Relaxed structures: Mg2Sc2Au2AgZn

In Mg2Sc2Au2AgZn, every Sc atom was replaced by Ti, Y or Zr. Each began in the structure of Mg2Sc2Au2AgZn, and the atoms and the lattice relaxed within its symmetry.

Mg2Sc2Au2AgZn (P-4m2), relaxed in rVV10 (VASP):
{"group": "P-4m2", "cell": {"a": 4.741, "c": 6.718}, "sites": [["Ag", "1a", 0, 0, 0], ["Au", "1b", 0.5, 0.5, 0], ["Au", "1d", 0, 0, 0.5], ["Mg", "2g", 0, 0.5, 0.7496], ["Sc", "2g", 0, 0.5, 0.255], ["Zn", "1c", 0.5, 0.5, 0.5]]}

Mg2Sc2Au2AgZn (P-4m2), relaxed in mBEEF (VASP):
{"group": "P-4m2", "cell": {"a": 4.685, "c": 6.621}, "sites": [["Ag", "1a", 0, 0, 0], ["Au", "1b", 0.5, 0.5, 0], ["Au", "1d", 0, 0, 0.5], ["Mg", "2g", 0, 0.5, 0.7501], ["Sc", "2g", 0, 0.5, 0.2527], ["Zn", "1c", 0.5, 0.5, 0.5]]}

Mg2Sc2Au2AgZn (P-4m2), relaxed in r2SCAN+SOC (our DFT code):
{"group": "P-4m2", "cell": {"a": 4.672, "c": 6.638}, "sites": [["Ag", "1a", 0, 0, 0], ["Au", "1b", 0.5, 0.5, 0], ["Au", "1d", 0, 0, 0.5], ["Mg", "2g", 0, 0.5, 0.749], ["Sc", "2g", 0, 0.5, 0.2544], ["Zn", "1c", 0.5, 0.5, 0.5]]}

Mg2Sc2Au2AgZn (P-4m2), relaxed in HSEsol (our DFT code):
{"group": "P-4m2", "cell": {"a": 4.673, "c": 6.567}, "sites": [["Ag", "1a", 0, 0, 0], ["Au", "1b", 0.5, 0.5, 0], ["Au", "1d", 0, 0, 0.5], ["Mg", "2g", 0, 0.5, 0.7503], ["Sc", "2g", 0, 0.5, 0.2528], ["Zn", "1c", 0.5, 0.5, 0.5]]}

Mg2Sc2Au2AgZn (P-4m2), relaxed in HSE06 (our DFT code):
{"group": "P-4m2", "cell": {"a": 4.721, "c": 6.633}, "sites": [["Ag", "1a", 0, 0, 0], ["Au", "1b", 0.5, 0.5, 0], ["Au", "1d", 0, 0, 0.5], ["Mg", "2g", 0, 0.5, 0.7502], ["Sc", "2g", 0, 0.5, 0.2529], ["Zn", "1c", 0.5, 0.5, 0.5]]}

Mg2Ti2Au2AgZn (P-4m2), relaxed in PBEsol (our DFT code):
{"group": "P-4m2", "cell": {"a": 4.535, "c": 6.421}, "sites": [["Ag", "1a", 0, 0, 0], ["Au", "1b", 0.5, 0.5, 0], ["Au", "1d", 0, 0, 0.5], ["Mg", "2g", 0, 0.5, 0.7511], ["Ti", "2g", 0, 0.5, 0.2565], ["Zn", "1c", 0.5, 0.5, 0.5]]}

Mg2Ti2Au2AgZn (P-4m2), relaxed in rVV10 (VASP):
{"group": "P-4m2", "cell": {"a": 4.621, "c": 6.546}, "sites": [["Ag", "1a", 0, 0, 0], ["Au", "1b", 0.5, 0.5, 0], ["Au", "1d", 0, 0, 0.5], ["Mg", "2g", 0, 0.5, 0.7512], ["Ti", "2g", 0, 0.5, 0.2575], ["Zn", "1c", 0.5, 0.5, 0.5]]}

Mg2Ti2Au2AgZn (P-4m2), relaxed in r2SCAN+SOC (our DFT code):
{"group": "P-4m2", "cell": {"a": 4.555, "c": 6.444}, "sites": [["Ag", "1a", 0, 0, 0], ["Au", "1b", 0.5, 0.5, 0], ["Au", "1d", 0, 0, 0.5], ["Mg", "2g", 0, 0.5, 0.7509], ["Ti", "2g", 0, 0.5, 0.2566], ["Zn", "1c", 0.5, 0.5, 0.5]]}

Mg2Ti2Au2AgZn (P-4m2), relaxed in HSEsol (our DFT code):
{"group": "P-4m2", "cell": {"a": 4.538, "c": 6.374}, "sites": [["Ag", "1a", 0, 0, 0], ["Au", "1b", 0.5, 0.5, 0], ["Au", "1d", 0, 0, 0.5], ["Mg", "2g", 0, 0.5, 0.7516], ["Ti", "2g", 0, 0.5, 0.2563], ["Zn", "1c", 0.5, 0.5, 0.5]]}

Mg2Ti2Au2AgZn (P-4m2), relaxed in HSE06 (our DFT code):
{"group": "P-4m2", "cell": {"a": 4.579, "c": 6.439}, "sites": [["Ag", "1a", 0, 0, 0], ["Au", "1b", 0.5, 0.5, 0], ["Au", "1d", 0, 0, 0.5], ["Mg", "2g", 0, 0.5, 0.7517], ["Ti", "2g", 0, 0.5, 0.2566], ["Zn", "1c", 0.5, 0.5, 0.5]]}

Mg2Y2Au2AgZn (P-4m2), relaxed in PBEsol (our DFT code):
{"group": "P-4m2", "cell": {"a": 4.823, "c": 6.827}, "sites": [["Ag", "1a", 0, 0, 0], ["Au", "1b", 0.5, 0.5, 0], ["Au", "1d", 0, 0, 0.5], ["Mg", "2g", 0, 0.5, 0.7504], ["Y", "2g", 0, 0.5, 0.2539], ["Zn", "1c", 0.5, 0.5, 0.5]]}

Mg2Y2Au2AgZn (P-4m2), relaxed in rVV10 (VASP):
{"group": "P-4m2", "cell": {"a": 4.919, "c": 6.965}, "sites": [["Ag", "1a", 0, 0, 0], ["Au", "1b", 0.5, 0.5, 0], ["Au", "1d", 0, 0, 0.5], ["Mg", "2g", 0, 0.5, 0.7504], ["Y", "2g", 0, 0.5, 0.2543], ["Zn", "1c", 0.5, 0.5, 0.5]]}

Mg2Y2Au2AgZn (P-4m2), relaxed in r2SCAN+SOC (our DFT code):
{"group": "P-4m2", "cell": {"a": 4.854, "c": 6.882}, "sites": [["Ag", "1a", 0, 0, 0], ["Au", "1b", 0.5, 0.5, 0], ["Au", "1d", 0, 0, 0.5], ["Mg", "2g", 0, 0.5, 0.7493], ["Y", "2g", 0, 0.5, 0.2539], ["Zn", "1c", 0.5, 0.5, 0.5]]}

Mg2Y2Au2AgZn (P-4m2), relaxed in HSEsol (our DFT code):
{"group": "P-4m2", "cell": {"a": 4.844, "c": 6.82}, "sites": [["Ag", "1a", 0, 0, 0], ["Au", "1b", 0.5, 0.5, 0], ["Au", "1d", 0, 0, 0.5], ["Mg", "2g", 0, 0.5, 0.7512], ["Y", "2g", 0, 0.5, 0.2531], ["Zn", "1c", 0.5, 0.5, 0.5]]}

Mg2Y2Au2AgZn (P-4m2), relaxed in HSE06 (our DFT code):
{"group": "P-4m2", "cell": {"a": 4.895, "c": 6.893}, "sites": [["Ag", "1a", 0, 0, 0], ["Au", "1b", 0.5, 0.5, 0], ["Au", "1d", 0, 0, 0.5], ["Mg", "2g", 0, 0.5, 0.751], ["Y", "2g", 0, 0.5, 0.2531], ["Zn", "1c", 0.5, 0.5, 0.5]]}

Mg2Zr2Au2AgZn (P-4m2), relaxed in PBEsol (our DFT code):
{"group": "P-4m2", "cell": {"a": 4.669, "c": 6.617}, "sites": [["Ag", "1a", 0, 0, 0], ["Au", "1b", 0.5, 0.5, 0], ["Au", "1d", 0, 0, 0.5], ["Mg", "2g", 0, 0.5, 0.7524], ["Zn", "1c", 0.5, 0.5, 0.5], ["Zr", "2g", 0, 0.5, 0.2563]]}

Mg2Zr2Au2AgZn (P-4m2), relaxed in rVV10 (VASP):
{"group": "P-4m2", "cell": {"a": 4.758, "c": 6.751}, "sites": [["Ag", "1a", 0, 0, 0], ["Au", "1b", 0.5, 0.5, 0], ["Au", "1d", 0, 0, 0.5], ["Mg", "2g", 0, 0.5, 0.7525], ["Zn", "1c", 0.5, 0.5, 0.5], ["Zr", "2g", 0, 0.5, 0.2569]]}

Mg2Zr2Au2AgZn (P-4m2), relaxed in mBEEF (VASP):
{"group": "P-4m2", "cell": {"a": 4.69, "c": 6.612}, "sites": [["Ag", "1a", 0, 0, 0], ["Au", "1b", 0.5, 0.5, 0], ["Au", "1d", 0, 0, 0.5], ["Mg", "2g", 0, 0.5, 0.753], ["Zn", "1c", 0.5, 0.5, 0.5], ["Zr", "2g", 0, 0.5, 0.2556]]}

Mg2Zr2Au2AgZn (P-4m2), relaxed in r2SCAN+SOC (our DFT code):
{"group": "P-4m2", "cell": {"a": 4.696, "c": 6.651}, "sites": [["Ag", "1a", 0, 0, 0], ["Au", "1b", 0.5, 0.5, 0], ["Au", "1d", 0, 0, 0.5], ["Mg", "2g", 0, 0.5, 0.7523], ["Zn", "1c", 0.5, 0.5, 0.5], ["Zr", "2g", 0, 0.5, 0.2564]]}

Mg2Zr2Au2AgZn (P-4m2), relaxed in HSEsol (our DFT code):
{"group": "P-4m2", "cell": {"a": 4.674, "c": 6.595}, "sites": [["Ag", "1a", 0, 0, 0], ["Au", "1b", 0.5, 0.5, 0], ["Au", "1d", 0, 0, 0.5], ["Mg", "2g", 0, 0.5, 0.7528], ["Zn", "1c", 0.5, 0.5, 0.5], ["Zr", "2g", 0, 0.5, 0.2556]]}

Mg2Zr2Au2AgZn (P-4m2), relaxed in HSE06 (our DFT code):
{"group": "P-4m2", "cell": {"a": 4.714, "c": 6.656}, "sites": [["Ag", "1a", 0, 0, 0], ["Au", "1b", 0.5, 0.5, 0], ["Au", "1d", 0, 0, 0.5], ["Mg", "2g", 0, 0.5, 0.7529], ["Zn", "1c", 0.5, 0.5, 0.5], ["Zr", "2g", 0, 0.5, 0.2557]]}

Mg2Y2Au2AgZn (P-4m2), held on the lattice of Mg2Sc2Au2AgZn, relaxed in r2SCAN (our DFT code):
{"group": "P-4m2", "cell": {"a": 4.678, "c": 6.652}, "sites": [["Ag", "1a", 0, 0, 0], ["Au", "1b", 0.5, 0.5, 0], ["Au", "1d", 0, 0, 0.5], ["Mg", "2g", 0, 0.5, 0.749], ["Y", "2g", 0, 0.5, 0.2547], ["Zn", "1c", 0.5, 0.5, 0.5]]}

Mg2Y2Au2AgZn (P-4m2), held on the lattice of Mg2Sc2Au2AgZn, relaxed in PBEsol (our DFT code):
{"group": "P-4m2", "cell": {"a": 4.649, "c": 6.602}, "sites": [["Ag", "1a", 0, 0, 0], ["Au", "1b", 0.5, 0.5, 0], ["Au", "1d", 0, 0, 0.5], ["Mg", "2g", 0, 0.5, 0.7497], ["Y", "2g", 0, 0.5, 0.2547], ["Zn", "1c", 0.5, 0.5, 0.5]]}

Mg2Y2Au2AgZn (P-4m2), held on the lattice of Mg2Sc2Au2AgZn, relaxed in rVV10 (VASP):
{"group": "P-4m2", "cell": {"a": 4.741, "c": 6.718}, "sites": [["Ag", "1a", 0, 0, 0], ["Au", "1b", 0.5, 0.5, 0], ["Au", "1d", 0, 0, 0.5], ["Mg", "2g", 0, 0.5, 0.7495], ["Y", "2g", 0, 0.5, 0.255], ["Zn", "1c", 0.5, 0.5, 0.5]]}

Mg2Y2Au2AgZn (P-4m2), held on the lattice of Mg2Sc2Au2AgZn, relaxed in r2SCAN+SOC (our DFT code):
{"group": "P-4m2", "cell": {"a": 4.671, "c": 6.639}, "sites": [["Ag", "1a", 0, 0, 0], ["Au", "1b", 0.5, 0.5, 0], ["Au", "1d", 0, 0, 0.5], ["Mg", "2g", 0, 0.5, 0.7489], ["Y", "2g", 0, 0.5, 0.2547], ["Zn", "1c", 0.5, 0.5, 0.5]]}

Mg2Y2Au2AgZn (P-4m2), held on the lattice of Mg2Sc2Au2AgZn, relaxed in HSEsol (our DFT code):
{"group": "P-4m2", "cell": {"a": 4.673, "c": 6.567}, "sites": [["Ag", "1a", 0, 0, 0], ["Au", "1b", 0.5, 0.5, 0], ["Au", "1d", 0, 0, 0.5], ["Mg", "2g", 0, 0.5, 0.7502], ["Y", "2g", 0, 0.5, 0.2542], ["Zn", "1c", 0.5, 0.5, 0.5]]}

Mg2Y2Au2AgZn (P-4m2), held on the lattice of Mg2Sc2Au2AgZn, relaxed in HSE06 (our DFT code):
{"group": "P-4m2", "cell": {"a": 4.721, "c": 6.633}, "sites": [["Ag", "1a", 0, 0, 0], ["Au", "1b", 0.5, 0.5, 0], ["Au", "1d", 0, 0, 0.5], ["Mg", "2g", 0, 0.5, 0.7503], ["Y", "2g", 0, 0.5, 0.2541], ["Zn", "1c", 0.5, 0.5, 0.5]]}
